Relaxed structures: MgCdHg6S8

In MgCdHg6S8, one S atom in 16 (next to 1 Cd and 3 Hg) was replaced by Se, Br or Te. All runs used one cell of 32 atoms, in which the atoms and the lattice relaxed.

MgCdHg6S8 (P-42m), relaxed in r2SCAN:
{"group": "P-42m", "cell": {"a": 5.89, "c": 11.763}, "sites": [["Cd", "1a", 0, 0, 0], ["Hg", "1b", 0.5, 0.5, 0.5], ["Hg", "1d", 0.5, 0.5, 0], ["Hg", "4m", 0, 0.5, 0.2531], ["Mg", "1c", 0, 0, 0.5], ["S", "4n", 0.2419, 0.2419, 0.3804], ["S", "4n", 0.2487, 0.2487, 0.8743]]}

Se substituting for S (next to 1 Cd and 3 Hg) in MgCdHg6S8 (P-42m), 1 in 16, relaxed in r2SCAN:
32
Lattice="5.9055 5.9055 0 -5.9063 5.9063 0.0008 -0.0012 5.9067 11.7917" pbc="T T T"
Hg 2.946 2.959 0.017
Cd -0.001 5.906 0.003
S 1.465 4.44 1.486
S -1.469 7.374 1.48
Se 4.441 7.37 1.481
S 1.472 10.339 1.484
Hg -2.957 5.913 2.973
Hg -0.008 8.863 2.973
Hg 0.034 2.993 3.053
Hg 2.912 5.872 3.053
S -1.437 4.505 4.505
S -4.454 7.333 4.506
S 1.4 7.343 4.505
S -1.428 10.359 4.506
Mg -0.008 5.913 5.924
Hg -2.93 8.836 5.934
Hg 2.933 8.878 5.879
Mg 0.007 11.804 5.887
S -1.423 7.328 7.349
S -4.472 10.378 7.303
S 1.425 10.386 7.312
S -1.435 13.246 7.26
Hg 0.009 8.868 8.829
Hg -2.941 11.829 8.768
Hg 2.943 11.802 8.829
Hg -0.018 14.752 8.768
S 1.497 7.377 10.291
S 4.434 10.314 10.291
S -1.47 10.37 10.289
S 1.441 13.281 10.289
Hg -2.989 8.894 11.728
Cd -5.859 11.765 11.725

Se substituting for S (next to 1 Cd and 3 Hg) in MgCdHg6S8 (P-42m), 1 in 16, relaxed in PBEsol:
32
Lattice="5.8604 5.8604 0 -5.8607 5.8607 0.0002 -0.0003 5.8608 11.6949" pbc="T T T"
Hg 2.926 2.934 0.013
Cd 0 5.861 0.003
S 1.456 4.405 1.469
S -1.458 7.318 1.465
Se 4.407 7.314 1.466
S 1.46 10.261 1.471
Hg -2.933 5.867 2.943
Hg -0.007 8.793 2.943
Hg 0.036 2.973 3.02
Hg 2.888 5.825 3.02
S -1.435 4.46 4.456
S -4.41 7.286 4.455
S 1.4 7.296 4.456
S -1.426 10.27 4.455
Hg 2.913 8.808 5.834
Mg 0.008 11.713 5.838
Mg -0.006 5.867 5.876
Hg -2.909 8.769 5.881
S -1.431 13.152 7.215
S -1.421 7.282 7.299
S -4.427 10.287 7.255
S 1.425 10.296 7.264
Hg -2.918 11.736 8.705
Hg -0.015 14.639 8.705
Hg 0.008 8.799 8.76
Hg 2.922 11.713 8.76
S 1.486 7.321 10.209
S 4.4 10.235 10.209
S -1.457 10.288 10.208
S 1.433 13.178 10.208
Hg -2.968 8.829 11.632
Cd -5.813 11.673 11.628

Br substituting for S (next to 1 Cd and 3 Hg) in MgCdHg6S8 (P-42m), 1 in 16, relaxed in r2SCAN:
32
Lattice="5.9452 5.9452 0 -5.9415 5.9415 0.0063 -0.0045 5.9497 11.8587" pbc="T T T"
Cd -0.002 5.947 0.033
S 1.499 4.446 1.468
S -1.472 7.417 1.488
Br 4.454 7.436 1.496
S 1.477 10.413 1.505
Hg -2.95 5.954 2.963
Hg -0.008 8.896 2.963
Hg 0.238 3.183 3.278
Hg 2.762 5.707 3.278
S -1.463 4.537 4.544
S -4.459 7.348 4.543
S 1.408 7.408 4.544
S -1.403 10.404 4.543
Mg 0.004 11.887 5.928
Mg -0.017 5.962 5.961
Hg -2.939 8.884 6.019
Hg 2.962 8.929 5.962
S -4.502 10.447 7.334
S 1.433 10.458 7.34
S -1.434 13.325 7.311
S -1.426 7.371 7.391
Hg -2.966 11.911 8.81
Hg -0.021 14.857 8.81
Hg 0.024 8.92 8.855
Hg 2.971 11.867 8.855
S 1.494 7.421 10.346
S 4.469 10.396 10.346
S -1.439 10.453 10.335
S 1.437 13.329 10.335
Hg -3.225 9.17 11.536
Cd -5.87 11.815 11.761
Hg -2.941 14.831 11.826

Br substituting for S (next to 1 Cd and 3 Hg) in MgCdHg6S8 (P-42m), 1 in 16, relaxed in PBEsol:
32
Lattice="5.8943 5.8943 0 -5.8918 5.8918 0.0062 -0.0049 5.8993 11.7614" pbc="T T T"
Cd -0.008 5.902 0.024
S 1.484 4.41 1.442
S -1.462 7.356 1.475
Br 4.418 7.371 1.485
S 1.464 10.325 1.5
Hg -2.927 5.908 2.942
Hg -0.013 8.821 2.942
Hg 0.22 3.152 3.221
Hg 2.742 5.674 3.221
S -1.463 4.487 4.495
S -4.419 7.299 4.492
S 1.407 7.357 4.495
S -1.404 10.313 4.492
Mg -0.013 5.908 5.91
Hg 2.94 8.849 5.916
Mg 0 11.788 5.887
Hg -2.921 8.815 5.951
S -1.427 7.321 7.331
S -4.454 10.349 7.289
S 1.43 10.359 7.295
S -1.433 13.222 7.276
Hg 0.016 8.841 8.783
Hg -2.943 11.802 8.752
Hg 2.948 11.772 8.783
Hg -0.014 14.732 8.752
S 1.48 7.362 10.262
S 4.426 10.308 10.262
S -1.43 10.357 10.254
S 1.432 13.219 10.254
Hg -3.179 9.073 11.477
Cd -5.812 11.706 11.658
Hg -2.917 14.706 11.73

Te substituting for S (next to 1 Cd and 3 Hg) in MgCdHg6S8 (P-42m), 1 in 16, relaxed in r2SCAN:
32
Lattice="5.9304 5.9304 0 -5.9335 5.9335 0.0037 -0.0053 5.9357 11.8269" pbc="T T T"
Cd -0.003 5.934 0.009
Hg 2.941 2.99 0.056
S 1.461 4.469 1.507
S -1.478 7.408 1.483
Te 4.488 7.373 1.478
S 1.491 10.37 1.486
Hg -2.99 5.959 2.965
Hg -0.028 8.92 2.965
Hg 0.056 3.062 3.162
Hg 2.868 5.875 3.162
S -1.461 4.574 4.549
S 1.356 7.391 4.549
S -4.444 7.371 4.55
S -1.441 10.374 4.55
Hg 2.91 8.951 5.873
Mg 0.017 11.844 5.892
Mg -0.022 5.952 5.989
Hg -2.91 8.841 6.01
S -1.452 13.312 7.209
S -4.487 10.418 7.321
S 1.423 10.438 7.347
S -1.422 7.352 7.44
Hg -2.935 11.909 8.732
Hg -0.048 14.796 8.732
Hg 0.017 8.923 8.892
Hg 2.938 11.844 8.892
S 1.551 7.416 10.292
S 4.445 10.31 10.292
S -1.484 10.457 10.291
S 1.404 13.345 10.291
Cd -5.796 11.726 11.638
Hg -3.029 8.959 11.683

Te substituting for S (next to 1 Cd and 3 Hg) in MgCdHg6S8 (P-42m), 1 in 16, relaxed in PBEsol:
32
Lattice="5.882 5.882 0 -5.8849 5.8849 0.002 -0.0035 5.8855 11.7416" pbc="T T T"
Hg 2.925 2.957 0.043
Cd -0.002 5.884 0.009
S 1.454 4.428 1.488
S -1.465 7.347 1.469
Te 4.444 7.32 1.464
S 1.472 10.292 1.476
Hg -2.957 5.906 2.941
Hg -0.024 8.839 2.941
Hg 0.064 3.041 3.13
Hg 2.841 5.818 3.13
S -1.456 4.523 4.504
S -4.398 7.319 4.501
S 1.359 7.338 4.504
S -1.437 10.28 4.501
Hg 2.895 8.869 5.84
Mg 0.017 11.747 5.848
Mg -0.019 5.901 5.944
Hg -2.891 8.773 5.957
S -1.445 13.209 7.176
S -4.439 10.321 7.281
S 1.423 10.341 7.304
S -1.421 7.303 7.391
Hg -2.912 11.806 8.683
Hg -0.042 14.676 8.683
Hg 0.014 8.848 8.825
Hg 2.916 11.75 8.825
S 1.535 7.356 10.22
S 4.408 10.229 10.22
S -1.469 10.367 10.222
S 1.397 13.233 10.222
Hg -3.018 8.9 11.601
Cd -5.755 11.637 11.557
